Relaxed structures: Co2PtNiAl2

In Co2PtNiAl2, every Co atom was replaced by Cu or Ir. Each began in the structure of Co2PtNiAl2, and the atoms and the lattice relaxed within its symmetry.

Co2PtNiAl2 (P4mm), spin-polarized, relaxed in r2SCAN (our DFT code):
{"group": "P4mm", "cell": {"a": 2.803, "c": 9.191}, "sites": [["Al", "1a", 0, 0, 0.6742], ["Al", "1a", 0, 0, 0.9865], ["Co", "1b", 0.5, 0.5, 0.1514], ["Co", "1b", 0.5, 0.5, 0.832], ["Ni", "1b", 0.5, 0.5, 0.5241], ["Pt", "1a", 0, 0, 0.332]]}

Co2PtNiAl2 (P4mm), spin-polarized, relaxed in BEEF-vdW (VASP):
{"group": "P4mm", "cell": {"a": 2.835, "c": 9.256}, "sites": [["Al", "1a", 0, 0, 0.6757], ["Al", "1a", 0, 0, 0.9888], ["Co", "1b", 0.5, 0.5, 0.1472], ["Co", "1b", 0.5, 0.5, 0.8328], ["Ni", "1b", 0.5, 0.5, 0.5245], ["Pt", "1a", 0, 0, 0.3311]]}

Co2PtNiAl2 (P4mm), spin-polarized, relaxed in vdW-DF2 (SIESTA):
{"group": "P4mm", "cell": {"a": 2.901, "c": 9.438}, "sites": [["Al", "1a", 0, 0, 0.6759], ["Al", "1a", 0, 0, 0.988], ["Co", "1b", 0.5, 0.5, 0.1446], ["Co", "1b", 0.5, 0.5, 0.8329], ["Ni", "1b", 0.5, 0.5, 0.5276], ["Pt", "1a", 0, 0, 0.3311]]}

Cu2PtNiAl2 (P4mm), unstable to distortion according to a learned potential, relaxed in PBEsol (our DFT code):
{"group": "P4mm", "cell": {"a": 3.015, "c": 8.362}, "sites": [["Al", "1a", 0, 0, 0.0052], ["Al", "1a", 0, 0, 0.6542], ["Cu", "1b", 0.5, 0.5, 0.1569], ["Cu", "1b", 0.5, 0.5, 0.8341], ["Ni", "1b", 0.5, 0.5, 0.5178], ["Pt", "1a", 0, 0, 0.3318]]}

Cu2PtNiAl2 (P4mm), unstable to distortion according to a learned potential, relaxed in HSE06 (our DFT code):
{"group": "P4mm", "cell": {"a": 3.038, "c": 8.397}, "sites": [["Al", "1a", 0, 0, 0.0061], ["Al", "1a", 0, 0, 0.6499], ["Cu", "1b", 0.5, 0.5, 0.1585], ["Cu", "1b", 0.5, 0.5, 0.834], ["Ni", "1b", 0.5, 0.5, 0.5195], ["Pt", "1a", 0, 0, 0.3321]]}

Cu2PtNiAl2 (P4mm), unstable to distortion according to a learned potential, relaxed in vdW-DF2 (SIESTA):
{"group": "P4mm", "cell": {"a": 3.153, "c": 8.629}, "sites": [["Al", "1a", 0, 0, 0.0042], ["Al", "1a", 0, 0, 0.6528], ["Cu", "1b", 0.5, 0.5, 0.1543], ["Cu", "1b", 0.5, 0.5, 0.8345], ["Ni", "1b", 0.5, 0.5, 0.5229], ["Pt", "1a", 0, 0, 0.3313]]}

Ir2PtNiAl2 (P4mm), relaxed in PBEsol (our DFT code):
{"group": "P4mm", "cell": {"a": 2.914, "c": 9.319}, "sites": [["Al", "1a", 0, 0, 0.6582], ["Al", "1a", 0, 0, 0.9919], ["Ir", "1b", 0.5, 0.5, 0.1491], ["Ir", "1b", 0.5, 0.5, 0.8246], ["Ni", "1b", 0.5, 0.5, 0.5238], ["Pt", "1a", 0, 0, 0.3525]]}

Ir2PtNiAl2 (P4mm), relaxed in BEEF-vdW (VASP):
{"group": "P4mm", "cell": {"a": 2.955, "c": 9.457}, "sites": [["Al", "1a", 0, 0, 0.6597], ["Al", "1a", 0, 0, 0.9916], ["Ir", "1b", 0.5, 0.5, 0.146], ["Ir", "1b", 0.5, 0.5, 0.8247], ["Ni", "1b", 0.5, 0.5, 0.5258], ["Pt", "1a", 0, 0, 0.3522]]}

Ir2PtNiAl2 (P4mm), relaxed in HSEsol (our DFT code):
{"group": "P4mm", "cell": {"a": 2.896, "c": 9.246}, "sites": [["Al", "1a", 0, 0, 0.6568], ["Al", "1a", 0, 0, 0.9924], ["Ir", "1b", 0.5, 0.5, 0.1473], ["Ir", "1b", 0.5, 0.5, 0.8246], ["Ni", "1b", 0.5, 0.5, 0.5263], ["Pt", "1a", 0, 0, 0.3525]]}

Ir2PtNiAl2 (P4mm), relaxed in HSE06 (our DFT code):
{"group": "P4mm", "cell": {"a": 2.914, "c": 9.315}, "sites": [["Al", "1a", 0, 0, 0.6577], ["Al", "1a", 0, 0, 0.9923], ["Ir", "1b", 0.5, 0.5, 0.1462], ["Ir", "1b", 0.5, 0.5, 0.8247], ["Ni", "1b", 0.5, 0.5, 0.527], ["Pt", "1a", 0, 0, 0.3521]]}

Ir2PtNiAl2 (P4mm), relaxed in vdW-DF2 (SIESTA):
{"group": "P4mm", "cell": {"a": 3.025, "c": 9.692}, "sites": [["Al", "1a", 0, 0, 0.6596], ["Al", "1a", 0, 0, 0.9916], ["Ir", "1b", 0.5, 0.5, 0.1438], ["Ir", "1b", 0.5, 0.5, 0.8241], ["Ni", "1b", 0.5, 0.5, 0.5284], ["Pt", "1a", 0, 0, 0.3525]]}

Ir2PtNiAl2 (P4mm), held on the lattice of Co2PtNiAl2, relaxed in r2SCAN (our DFT code):
{"group": "P4mm", "cell": {"a": 2.803, "c": 9.192}, "sites": [["Al", "1a", 0, 0, 0.658], ["Al", "1a", 0, 0, 0.9899], ["Ir", "1b", 0.5, 0.5, 0.1479], ["Ir", "1b", 0.5, 0.5, 0.8244], ["Ni", "1b", 0.5, 0.5, 0.5264], ["Pt", "1a", 0, 0, 0.3533]]}

Ir2PtNiAl2 (P4mm), held on the lattice of Co2PtNiAl2, relaxed in PBEsol (our DFT code):
{"group": "P4mm", "cell": {"a": 2.788, "c": 9.147}, "sites": [["Al", "1a", 0, 0, 0.6574], ["Al", "1a", 0, 0, 0.9899], ["Ir", "1b", 0.5, 0.5, 0.1496], ["Ir", "1b", 0.5, 0.5, 0.8244], ["Ni", "1b", 0.5, 0.5, 0.5256], ["Pt", "1a", 0, 0, 0.3531]]}

Ir2PtNiAl2 (P4mm), held on the lattice of Co2PtNiAl2, relaxed in HSE06 (our DFT code):
{"group": "P4mm", "cell": {"a": 2.872, "c": 8.983}, "sites": [["Al", "1a", 0, 0, 0.6554], ["Al", "1a", 0, 0, 0.9921], ["Ir", "1b", 0.5, 0.5, 0.1481], ["Ir", "1b", 0.5, 0.5, 0.8244], ["Ni", "1b", 0.5, 0.5, 0.5262], ["Pt", "1a", 0, 0, 0.3536]]}

Ir2PtNiAl2 (P4mm), held on the lattice of Co2PtNiAl2, relaxed in vdW-DF2 (SIESTA):
{"group": "P4mm", "cell": {"a": 2.901, "c": 9.436}, "sites": [["Al", "1a", 0, 0, 0.658], ["Al", "1a", 0, 0, 0.9903], ["Ir", "1b", 0.5, 0.5, 0.1462], ["Ir", "1b", 0.5, 0.5, 0.8242], ["Ni", "1b", 0.5, 0.5, 0.5281], ["Pt", "1a", 0, 0, 0.3531]]}
